Relaxed structures: ZnMoO4

In ZnMoO4, one Zn atom in 4 was replaced by V, W or Ir. All runs used one cell of 24 atoms, in which the atoms and the lattice relaxed.

V substituting for Zn in ZnMoO4 (P2/c), 1 in 4, spin-polarized, relaxed in r2SCAN:
24
Lattice="-4.6621 0 -4.9098 4.6485 0 -4.88 4.6553 -5.7061 0.0149" pbc="T T T"
Mo 2.316 -3.903 -8.559
Zn -0.012 -1.052 -8.569
O 3.515 -4.962 -7.747
O 3.321 -2.234 -7.647
O 1.291 -3.441 -7.035
O 1.128 -0.647 -6.833
V 4.647 -4.822 -6.104
Mo 2.33 -1.79 -6.109
O -1.145 -0.647 -5.404
O 3.514 -0.704 -5.342
O 3.357 -3.486 -5.212
O -1.308 -3.441 -5.203
O 1.311 -2.251 -4.588
O 5.973 -2.234 -4.561
O 5.778 -4.962 -4.461
O 1.121 -5.013 -4.412
Mo 2.323 -3.931 -3.664
Zn -0.005 -1.052 -3.668
O 3.524 -5.013 -2.915
O 3.334 -2.251 -2.74
O 1.288 -3.486 -2.116
O 1.132 -0.704 -1.985
Zn 4.654 -4.656 -1.209
Mo 2.315 -1.79 -1.218

V substituting for Zn in ZnMoO4 (P2/c), 1 in 4, spin-polarized, relaxed in PBEsol:
24
Lattice="-4.6218 0 -4.9069 4.6217 0 -4.8899 4.6217 -5.6661 0.0085" pbc="T T T"
Mo 2.311 -3.85 -8.568
Zn 0 -1.022 -8.565
O 3.523 -4.908 -7.722
O 3.307 -2.217 -7.676
O 1.283 -3.413 -7.035
O 1.116 -0.621 -6.815
V 4.622 -4.789 -6.114
Mo 2.323 -1.8 -6.119
O -1.117 -0.621 -5.431
O 3.357 -3.495 -5.255
O 3.504 -0.703 -5.349
O -1.283 -3.413 -5.211
O 1.312 -2.246 -4.581
O 5.937 -2.217 -4.553
O 5.721 -4.908 -4.507
O 1.107 -4.982 -4.408
Mo 2.311 -3.884 -3.67
Zn 0 -1.022 -3.681
O 3.515 -4.982 -2.931
O 3.31 -2.246 -2.758
O 1.265 -3.495 -2.084
O 1.117 -0.703 -1.99
Zn 4.622 -4.651 -1.216
Mo 2.299 -1.8 -1.22

V substituting for Zn in ZnMoO4 (P2/c), 1 in 4, spin-polarized, relaxed in r2SCAN+D3(BJ):
24
Lattice="-4.6485 0 -4.9017 4.6294 0 -4.8668 4.6389 -5.6837 0.0175" pbc="T T T"
Mo 2.303 -3.89 -8.539
Zn -0.018 -1.041 -8.549
O 3.501 -4.949 -7.727
O 3.31 -2.229 -7.631
O 1.279 -3.427 -7.017
O 1.121 -0.639 -6.821
V 4.627 -4.802 -6.088
Mo 2.32 -1.783 -6.096
O -1.145 -0.639 -5.39
O 3.499 -0.695 -5.328
O 3.348 -3.471 -5.202
O -1.303 -3.427 -5.194
O 1.301 -2.244 -4.576
O 5.944 -2.229 -4.544
O 1.114 -4.998 -4.403
O 5.753 -4.949 -4.449
Mo 2.312 -3.914 -3.654
Zn -0.006 -1.041 -3.661
O 3.511 -4.998 -2.906
O 3.323 -2.244 -2.733
O 1.277 -3.471 -2.107
O 1.125 -0.695 -1.981
Zn 4.637 -4.644 -1.204
Mo 2.305 -1.783 -1.213

W substituting for Zn in ZnMoO4 (P2/c), 1 in 4, relaxed in r2SCAN:
24
Lattice="-4.5473 0 -4.8655 4.7899 0 -5.0728 4.6686 -5.6472 -0.1037" pbc="T T T"
Zn 0.427 -0.841 -8.787
Mo 2.547 -3.5 -8.748
O 3.792 -4.832 -7.907
O 3.506 -2.186 -7.826
O 1.505 -3.459 -7.164
O 1.269 -0.701 -6.888
W 4.82 -4.992 -6.315
Mo 2.513 -2.062 -5.965
O 3.641 -3.643 -5.475
O 3.642 -0.817 -5.489
O -0.966 -0.701 -5.535
O -1.202 -3.459 -5.259
O 6.134 -2.186 -4.804
O 5.849 -4.832 -4.723
O 1.258 -4.867 -4.597
O 1.267 -2.081 -4.496
Mo 2.425 -3.619 -3.779
Zn -0.124 -0.841 -3.636
O 3.583 -2.081 -3.061
O 3.593 -4.867 -2.96
O 1.21 -3.643 -2.083
O 1.208 -0.817 -2.069
Mo 2.337 -2.062 -1.593
Zn 4.699 -4.679 -1.346

W substituting for Zn in ZnMoO4 (P2/c), 1 in 4, relaxed in PBEsol:
24
Lattice="-4.5483 0 -4.8517 4.777 0 -5.0455 4.6627 -5.6374 -0.0969" pbc="T T T"
Mo 2.531 -3.514 -8.708
Zn 0.421 -0.853 -8.744
O 3.775 -4.816 -7.877
O 3.484 -2.178 -7.78
O 1.492 -3.456 -7.123
O 1.269 -0.706 -6.845
W 4.806 -4.966 -6.283
Mo 2.5 -2.048 -5.953
O 3.642 -0.812 -5.455
O -0.983 -0.706 -5.527
O 3.622 -3.64 -5.443
O -1.206 -3.456 -5.248
O 6.127 -2.178 -4.785
O 5.836 -4.816 -4.688
O 1.247 -4.856 -4.569
O 1.263 -2.072 -4.48
Mo 2.417 -3.611 -3.76
Zn -0.135 -0.853 -3.628
O 3.587 -4.856 -2.951
O 3.572 -2.072 -3.04
O 1.212 -3.64 -2.077
O 1.193 -0.812 -2.064
Mo 2.334 -2.048 -1.567
Zn 4.691 -4.681 -1.334

W substituting for Zn in ZnMoO4 (P2/c), 1 in 4, relaxed in r2SCAN+D3(BJ):
24
Lattice="-4.5342 0 -4.8573 4.7678 0 -5.0566 4.651 -5.6316 -0.0997" pbc="T T T"
Zn 0.418 -0.837 -8.767
Mo 2.53 -3.496 -8.725
O 3.768 -4.827 -7.888
O 3.491 -2.184 -7.803
O 1.489 -3.448 -7.143
O 1.263 -0.7 -6.875
W 4.797 -4.979 -6.296
Mo 2.5 -2.054 -5.95
O 3.629 -3.629 -5.458
O 3.625 -0.805 -5.474
O -0.971 -0.7 -5.518
O -1.197 -3.448 -5.249
O 6.103 -2.184 -4.788
O 5.826 -4.827 -4.704
O 1.253 -4.857 -4.586
O 1.254 -2.072 -4.484
Mo 2.413 -3.607 -3.768
Zn -0.126 -0.837 -3.625
O 3.572 -2.072 -3.051
O 3.573 -4.857 -2.949
O 1.197 -3.629 -2.077
O 1.201 -0.805 -2.061
Mo 2.326 -2.054 -1.585
Zn 4.68 -4.672 -1.339

Ir substituting for Zn in ZnMoO4 (P2/c), 1 in 4, relaxed in r2SCAN:
24
Lattice="-4.6292 0 -4.93 4.6417 0 -4.9254 4.6354 -5.6977 0.0023" pbc="T T T"
Mo 2.329 -3.863 -8.622
Zn -0.005 -1.053 -8.648
O 3.537 -4.986 -7.83
O 3.335 -2.243 -7.709
O 1.303 -3.43 -7.087
O 1.133 -0.648 -6.928
Ir 4.643 -4.856 -6.157
Mo 2.35 -1.802 -6.155
O 3.527 -0.687 -5.414
O -1.117 -0.648 -5.392
O 3.379 -3.476 -5.273
O -1.287 -3.43 -5.232
O 1.334 -2.244 -4.623
O 5.951 -2.243 -4.606
O 5.75 -4.986 -4.484
O 1.134 -4.984 -4.444
Mo 2.322 -3.903 -3.695
Zn 0.021 -1.053 -3.672
O 3.511 -4.984 -2.945
O 3.311 -2.244 -2.766
O 1.266 -3.476 -2.116
O 1.118 -0.687 -1.975
Zn 4.637 -4.645 -1.23
Mo 2.294 -1.802 -1.234

Ir substituting for Zn in ZnMoO4 (P2/c), 1 in 4, relaxed in PBEsol:
24
Lattice="-4.6028 0 -4.9274 4.624 0 -4.931 4.6134 -5.6746 -0.0018" pbc="T T T"
Zn 0.005 -1.035 -8.656
Mo 2.325 -3.832 -8.627
O 3.531 -4.956 -7.821
O 3.326 -2.238 -7.725
O 1.299 -3.415 -7.081
O 1.129 -0.639 -6.922
Ir 4.627 -4.837 -6.163
Mo 2.34 -1.814 -6.161
O 3.52 -0.688 -5.423
O -1.103 -0.639 -5.401
O 3.37 -3.474 -5.293
O -1.272 -3.415 -5.242
O 1.331 -2.234 -4.615
O 5.928 -2.238 -4.602
O 5.722 -4.956 -4.505
O 1.122 -4.962 -4.438
Mo 2.315 -3.868 -3.698
Zn 0.022 -1.035 -3.667
O 3.507 -4.962 -2.958
O 3.299 -2.234 -2.781
O 1.26 -3.474 -2.102
O 1.11 -0.688 -1.973
Zn 4.616 -4.646 -1.234
Mo 2.29 -1.814 -1.234

Ir substituting for Zn in ZnMoO4 (P2/c), 1 in 4, relaxed in r2SCAN+D3(BJ):
24
Lattice="-4.6166 0 -4.9214 4.6242 0 -4.9121 4.6204 -5.68 0.0047" pbc="T T T"
Mo 2.317 -3.852 -8.602
Zn -0.011 -1.046 -8.63
O 3.523 -4.976 -7.813
O 3.325 -2.239 -7.691
O 1.292 -3.418 -7.068
O 1.126 -0.644 -6.915
Ir 4.625 -4.84 -6.141
Mo 2.34 -1.797 -6.14
O 3.513 -0.678 -5.399
O -1.117 -0.644 -5.376
O 3.369 -3.461 -5.26
O -1.282 -3.418 -5.224
O 1.323 -2.239 -4.61
O 5.925 -2.239 -4.591
O 5.727 -4.976 -4.47
O 1.128 -4.973 -4.435
Mo 2.313 -3.892 -3.685
Zn 0.02 -1.046 -3.662
O 3.498 -4.973 -2.935
O 3.303 -2.239 -2.76
O 1.257 -3.461 -2.11
O 1.113 -0.678 -1.971
Zn 4.621 -4.634 -1.225
Mo 2.286 -1.797 -1.23
